Relaxed structures: NaMoTl2F6

Biaxial strain was applied to NaMoTl2F6 in the (111) plane. Positive strain is tensile. The atoms and the rest of the lattice relaxed, so that the only stress is the imposed one.

NaMoTl2F6 (Fm-3m), spin-polarized, relaxed in r2SCAN+rVV10:
{"group": "Fm-3m", "cell": {"a": 8.534}, "sites": [["F", "24e", 0, 0, 0.2597], ["Mo", "4b", 0, 0, 0.5], ["Na", "4a", 0, 0, 0], ["Tl", "8c", 0.25, 0.25, 0.25]]}

NaMoTl2F6 (Fm-3m), -1% biaxial strain in the (111) plane, spin-polarized, relaxed in HSE06:
{"group": "R-3m", "cell": {"a": 6.099, "c": 15.242}, "sites": [["F", "18h", 0.0176, 0.5088, 0.2451], ["Mo", "3b", 0, 0, 0.5], ["Na", "3a", 0, 0, 0], ["Tl", "6c", 0, 0, 0.2501]]}

NaMoTl2F6 (Fm-3m), -1% biaxial strain in the (111) plane, spin-polarized, relaxed in PBEsol:
{"group": "R-3m", "cell": {"a": 6.009, "c": 15.061}, "sites": [["F", "18h", 0.0169, 0.5084, 0.2468], ["Mo", "3b", 0, 0, 0.5], ["Na", "3a", 0, 0, 0], ["Tl", "6c", 0, 0, 0.251]]}

NaMoTl2F6 (Fm-3m), -1% biaxial strain in the (111) plane, spin-polarized, relaxed in r2SCAN:
{"group": "R-3m", "cell": {"a": 6.021, "c": 15.071}, "sites": [["F", "18h", 0.0143, 0.5071, 0.2465], ["Mo", "3b", 0, 0, 0.5], ["Na", "3a", 0, 0, 0], ["Tl", "6c", 0, 0, 0.2505]]}

NaMoTl2F6 (Fm-3m), -1% biaxial strain in the (111) plane, spin-polarized, relaxed in r2SCAN+rVV10:
{"group": "R-3m", "cell": {"a": 5.974, "c": 14.954}, "sites": [["F", "18h", 0.0126, 0.5063, 0.247], ["Mo", "3b", 0, 0, 0.5], ["Na", "3a", 0, 0, 0], ["Tl", "6c", 0, 0, 0.2506]]}

NaMoTl2F6 (Fm-3m), +1% biaxial strain in the (111) plane, spin-polarized, relaxed in HSE06:
{"group": "R-3m", "cell": {"a": 6.223, "c": 14.942}, "sites": [["F", "18h", 0.0204, 0.5102, 0.2453], ["Mo", "3b", 0, 0, 0.5], ["Na", "3a", 0, 0, 0], ["Tl", "6c", 0, 0, 0.2501]]}

NaMoTl2F6 (Fm-3m), +1% biaxial strain in the (111) plane, spin-polarized, relaxed in PBEsol:
{"group": "R-3m", "cell": {"a": 6.13, "c": 14.681}, "sites": [["F", "18h", 0.0149, 0.5074, 0.2451], ["Mo", "3b", 0, 0, 0.5], ["Na", "3a", 0, 0, 0], ["Tl", "6c", 0, 0, 0.249]]}

NaMoTl2F6 (Fm-3m), +1% biaxial strain in the (111) plane, spin-polarized, relaxed in r2SCAN:
{"group": "R-3m", "cell": {"a": 6.143, "c": 14.737}, "sites": [["F", "18h", 0.0157, 0.5078, 0.2463], ["Mo", "3b", 0, 0, 0.5], ["Na", "3a", 0, 0, 0], ["Tl", "6c", 0, 0, 0.2497]]}

NaMoTl2F6 (Fm-3m), +1% biaxial strain in the (111) plane, spin-polarized, relaxed in r2SCAN+rVV10:
{"group": "R-3m", "cell": {"a": 6.095, "c": 14.614}, "sites": [["F", "18h", 0.0136, 0.5068, 0.2466], ["Mo", "3b", 0, 0, 0.5], ["Na", "3a", 0, 0, 0], ["Tl", "6c", 0, 0, 0.2495]]}

NaMoTl2F6 (Fm-3m), +2% biaxial strain in the (111) plane, spin-polarized, relaxed in HSE06:
{"group": "R-3m", "cell": {"a": 6.284, "c": 14.806}, "sites": [["F", "18h", 0.0226, 0.5113, 0.2458], ["Mo", "3b", 0, 0, 0.5], ["Na", "3a", 0, 0, 0], ["Tl", "6c", 0, 0, 0.2506]]}

NaMoTl2F6 (Fm-3m), +2% biaxial strain in the (111) plane, spin-polarized, relaxed in PBEsol:
{"group": "R-3m", "cell": {"a": 6.191, "c": 14.502}, "sites": [["F", "18h", 0.0151, 0.5075, 0.2446], ["Mo", "3b", 0, 0, 0.5], ["Na", "3a", 0, 0, 0], ["Tl", "6c", 0, 0, 0.2489]]}

NaMoTl2F6 (Fm-3m), +2% biaxial strain in the (111) plane, spin-polarized, relaxed in r2SCAN:
{"group": "R-3m", "cell": {"a": 6.204, "c": 14.585}, "sites": [["F", "18h", 0.0168, 0.5084, 0.2463], ["Mo", "3b", 0, 0, 0.5], ["Na", "3a", 0, 0, 0], ["Tl", "6c", 0, 0, 0.2495]]}

NaMoTl2F6 (Fm-3m), +2% biaxial strain in the (111) plane, spin-polarized, relaxed in r2SCAN+rVV10:
{"group": "R-3m", "cell": {"a": 6.155, "c": 14.456}, "sites": [["F", "18h", 0.0144, 0.5072, 0.2465], ["Mo", "3b", 0, 0, 0.5], ["Na", "3a", 0, 0, 0], ["Tl", "6c", 0, 0, 0.2489]]}

NaMoTl2F6 (Fm-3m), +2% biaxial strain in the (111) plane, other dimensions held, spin-polarized, relaxed in HSE06:
{"group": "R-3m", "cell": {"a": 6.284, "c": 15.092}, "sites": [["F", "18h", 0.0228, 0.5114, 0.2448], ["Mo", "3b", 0, 0, 0.5], ["Na", "3a", 0, 0, 0], ["Tl", "6c", 0, 0, 0.2498]]}

NaMoTl2F6 (Fm-3m), +2% biaxial strain in the (111) plane, other dimensions held, spin-polarized, relaxed in PBEsol:
{"group": "R-3m", "cell": {"a": 6.191, "c": 14.868}, "sites": [["F", "18h", 0.0187, 0.5094, 0.2452], ["Mo", "3b", 0, 0, 0.5], ["Na", "3a", 0, 0, 0], ["Tl", "6c", 0, 0, 0.2502]]}

NaMoTl2F6 (Fm-3m), +2% biaxial strain in the (111) plane, other dimensions held, spin-polarized, relaxed in r2SCAN:
{"group": "R-3m", "cell": {"a": 6.204, "c": 14.898}, "sites": [["F", "18h", 0.0185, 0.5093, 0.246], ["Mo", "3b", 0, 0, 0.5], ["Na", "3a", 0, 0, 0], ["Tl", "6c", 0, 0, 0.2503]]}

NaMoTl2F6 (Fm-3m), +2% biaxial strain in the (111) plane, other dimensions held, spin-polarized, relaxed in r2SCAN+rVV10:
{"group": "R-3m", "cell": {"a": 6.155, "c": 14.781}, "sites": [["F", "18h", 0.0162, 0.5081, 0.2462], ["Mo", "3b", 0, 0, 0.5], ["Na", "3a", 0, 0, 0], ["Tl", "6c", 0, 0, 0.2498]]}
